Relaxed structures: Zn2Al5

In Zn2Al5, one Zn atom in 10 was replaced by Ni, Ga or Hg. All runs used one cell of 35 atoms, in which the atoms and the lattice relaxed.

Zn2Al5 (C2/m), relaxed in PBE:
{"group": "C2/m", "cell": {"a": 9.628, "b": 2.85, "c": 8.356, "beta": 97.32}, "sites": [["Al", "2b", 0, 0.5, 0], ["Al", "4i", 0.0713, 0, 0.2873], ["Al", "4i", 0.1437, 0.5, 0.5741], ["Zn", "4i", 0.2153, 0, 0.859]]}

Ni substituting for Zn in Zn2Al5 (C2/m), 1 in 10, relaxed in PBE:
35
Lattice="0.898 0 -8.284 4.7674 -7.0805 -0.0175 -4.7674 -7.0805 0.0175" pbc="T T T"
Zn -1.274 -8.453 -7.166
Zn -1.274 -5.708 -7.166
Zn 3.534 -9.923 -7.13
Zn 3.546 -7.081 -7.122
Zn 3.534 -4.238 -7.13
Al 1.333 -11.343 -5.918
Al 1.346 -8.5 -5.933
Al -3.447 -7.081 -5.875
Al 1.346 -5.661 -5.933
Al 1.333 -2.818 -5.918
Al -0.849 -7.081 -4.776
Al -0.87 -9.885 -4.744
Al 3.908 -8.509 -4.736
Al 3.908 -5.652 -4.736
Al -0.87 -4.276 -4.744
Al 1.71 -9.921 -3.518
Al -3.029 -8.473 -3.467
Al 1.712 -7.081 -3.515
Al -3.029 -5.688 -3.467
Al 1.71 -4.24 -3.518
Al -0.475 -11.299 -2.359
Al 4.369 -7.081 -2.371
Al -0.475 -2.862 -2.359
Al -0.515 -8.459 -2.327
Al -0.515 -5.702 -2.327
Ni -2.669 -7.081 -1.312
Zn 2.193 -8.485 -1.152
Zn 2.193 -5.676 -1.152
Zn -2.585 -9.859 -1.15
Zn -2.585 -4.302 -1.15
Al 0.118 -12.776 -0.042
Al 0.044 -9.928 -0.002
Al -0.068 -7.081 -0.002
Al 0.044 -4.233 -0.002
Al 0.118 -1.385 -0.042

Ga substituting for Zn in Zn2Al5 (C2/m), 1 in 10, relaxed in PBE:
35
Lattice="0.9692 0 -8.295 4.8045 -7.173 -0.0535 -4.8045 -7.173 0.0535" pbc="T T T"
Al 0.953 -12.901 -8.29
Al 0.953 -1.445 -8.29
Zn 3.554 -10.032 -7.152
Zn 3.565 -7.173 -7.154
Zn 3.554 -4.314 -7.152
Zn -1.24 -8.636 -7.076
Zn -1.24 -5.71 -7.076
Al 1.37 -11.467 -5.922
Al 1.364 -8.608 -5.921
Al -3.424 -7.173 -5.872
Al 1.364 -5.738 -5.921
Al 1.37 -2.879 -5.922
Al 3.983 -8.606 -4.801
Al 3.983 -5.74 -4.801
Al -0.822 -10.053 -4.739
Al -0.829 -7.173 -4.738
Al -0.822 -4.293 -4.739
Al 1.8 -10.038 -3.553
Al 1.794 -7.173 -3.554
Al 1.8 -4.308 -3.553
Al -3.007 -8.623 -3.512
Al -3.007 -5.723 -3.512
Al -0.389 -11.485 -2.375
Al -0.389 -8.621 -2.383
Al 4.394 -7.173 -2.435
Al -0.389 -5.725 -2.383
Al -0.389 -2.861 -2.375
Zn 2.207 -8.604 -1.197
Zn 2.207 -5.742 -1.197
Zn -2.596 -10.08 -1.141
Ga -2.593 -7.173 -1.135
Zn -2.596 -4.266 -1.141
Al -0.013 -10.037 -0.002
Al 0.02 -7.173 -0.002
Al -0.013 -4.309 -0.002

Hg substituting for Zn in Zn2Al5 (C2/m), 1 in 10, relaxed in PBE:
35
Lattice="0.9756 0 -8.3416 4.8338 -7.166 -0.054 -4.8338 -7.166 0.054" pbc="T T T"
Al 0.906 -12.876 -8.315
Al 0.906 -1.456 -8.315
Zn 3.566 -10.021 -7.186
Zn 3.599 -7.166 -7.175
Zn 3.566 -4.311 -7.186
Zn -1.246 -8.668 -7.064
Zn -1.246 -5.664 -7.064
Al 1.378 -11.452 -5.965
Al 1.374 -8.599 -5.964
Al 1.374 -5.733 -5.964
Al 1.378 -2.88 -5.965
Al -3.446 -7.166 -5.905
Al -0.822 -10.053 -4.755
Al 4.008 -8.598 -4.831
Al -0.832 -7.166 -4.769
Al 4.008 -5.734 -4.831
Al -0.822 -4.279 -4.755
Al 1.825 -10.024 -3.59
Al -3.031 -8.629 -3.556
Al 1.803 -7.166 -3.607
Al -3.031 -5.703 -3.556
Al 1.825 -4.308 -3.59
Al 4.37 -7.166 -2.457
Al -0.389 -11.476 -2.386
Al -0.354 -8.621 -2.413
Al -0.354 -5.711 -2.413
Al -0.389 -2.856 -2.386
Zn 2.22 -8.575 -1.215
Zn 2.22 -5.758 -1.215
Zn -2.611 -10.133 -1.149
Hg -2.612 -7.166 -1.102
Zn -2.611 -4.199 -1.149
Al -0.015 -10.025 -0.005
Al 0.08 -7.166 -0.003
Al -0.015 -4.307 -0.005
